Relaxed structures: CdAl2S4

In CdAl2S4, one Al atom in 8 was replaced by Si or In. All runs used one cell of 28 atoms, in which the atoms and the lattice relaxed.

Si substituting for Al in CdAl2S4 (I41/amd), 1 in 8, relaxed in PBEsol (VASP):
{"group": "P2/m", "cell": {"a": 7.253, "b": 7.255, "c": 10.24, "beta": 90.14}, "sites": [["Al", "1b", 0, 0.5, 0], ["Al", "1e", 0.5, 0.5, 0], ["Al", "1g", 0.5, 0, 0.5], ["Al", "4o", 0.2495, 0.2498, 0.7502], ["Cd", "2m", 0.25, 0, 0.1245], ["Cd", "2n", 0.2526, 0.5, 0.3751], ["S", "2m", 0.0287, 0, 0.7372], ["S", "2m", 0.4707, 0, 0.7358], ["S", "2n", 0.0281, 0.5, 0.7635], ["S", "2n", 0.4705, 0.5, 0.7642], ["S", "4o", 0.2498, 0.2786, 0.9859], ["S", "4o", 0.251, 0.2208, 0.5133], ["Si", "1c", 0, 0, 0.5]]}

In substituting for Al in CdAl2S4 (I41/amd), 1 in 8, relaxed in PBEsol (VASP):
{"group": "P2/m", "cell": {"a": 7.332, "b": 7.281, "c": 10.315, "beta": 90.6}, "sites": [["Al", "1b", 0, 0.5, 0], ["Al", "1c", 0, 0, 0.5], ["Al", "1e", 0.5, 0.5, 0], ["Al", "4o", 0.2439, 0.2509, 0.754], ["Cd", "2m", 0.2494, 0, 0.1228], ["Cd", "2n", 0.2538, 0.5, 0.3709], ["In", "1g", 0.5, 0, 0.5], ["S", "2m", 0.0238, 0, 0.7366], ["S", "2m", 0.4607, 0, 0.751], ["S", "2n", 0.025, 0.5, 0.7675], ["S", "2n", 0.4679, 0.5, 0.7649], ["S", "4o", 0.2347, 0.2315, 0.5191], ["S", "4o", 0.2489, 0.2808, 0.9873]]}
